Ge4O2SBr2 (C2/m)

Ge4O2SBr2 was modelled from Pb4O2SBr2 (C2/m) by replacing Pb by Ge.

Method
We optimised the atoms and lattice with plane-wave r2SCAN in our DFT code, keeping the symmetry. We then ran G0W0@HSE06 (VASP) on the result.

Computing times, on virtual CPUs of a shared AMD EPYC server
Method | k-points | One run
r2SCAN (our DFT code) | 6×3×6 | 49 s on 1 CPU
HSE06 (VASP) | 3×2×3 | not given
HISS (our DFT code) | 3×2×3 | 48 s on 1 CPU
G0W0@HSE06 (VASP) | 3×2×3 | not given
evGW0@r2SCAN (VASP) | 3×2×3 | not given
One run is the wall time to compute the 9-atom cell from scratch, at fixed geometry with those k-points, plus any analysis of its bands, orbitals and charges, which differs between methods.

A machine-learned potential finds that this structure, once disturbed, distorts and gains at least 26 meV per atom. The G0W0@HSE06 k-mesh misses a band edge, which was reached by a step of 0.26 eV along the r2SCAN bands. The formation energy's elemental references include the Br2 molecule and the S8 molecule.

Structure
The crystal is monoclinic (C2/m). Its primitive cell in JSON:
{"lattice_angstrom": [[0.0, 3.7407, 0.0], [-2.2507, 0.0, 7.0921], [7.3588, -1.8703, -0.0706]], "species": ["O", "O", "S", "Br", "Br", "Ge", "Ge", "Ge", "Ge"], "fractional": [[0.3216, 0.0339, 0.6432], [0.6784, 0.9661, 0.3568], [0.0, 0.0, 0.0], [0.1427, 0.5881, 0.2854], [0.8573, 0.4119, 0.7146], [0.2299, 0.1699, 0.4598], [0.7701, 0.8301, 0.5402], [0.4521, 0.191, 0.9042], [0.5479, 0.809, 0.0958]]}

Stability
At 0 K, r2SCAN finds it unstable, with imaginary vibration at the zone centre (down to 94i cm⁻¹).

Properties
Band gap (eV): r2SCAN gives 1.35, G0W0@HSE06 gives 2.12
Formation energy (eV/atom): r2SCAN gives −0.738
Volume per atom (Å³): r2SCAN gives 21.63
Harmonic-mean electron mass (m_e): r2SCAN gives 0.388

In r2SCAN the gap is nearly direct; the valence edge is mainly S p, Ge s and Br p. The self-consistent evGW0@r2SCAN in the program VASP gives a band gap of 1.96 eV. PBEsol in our DFT code disagrees on the volume per atom, giving 19.88 Å³.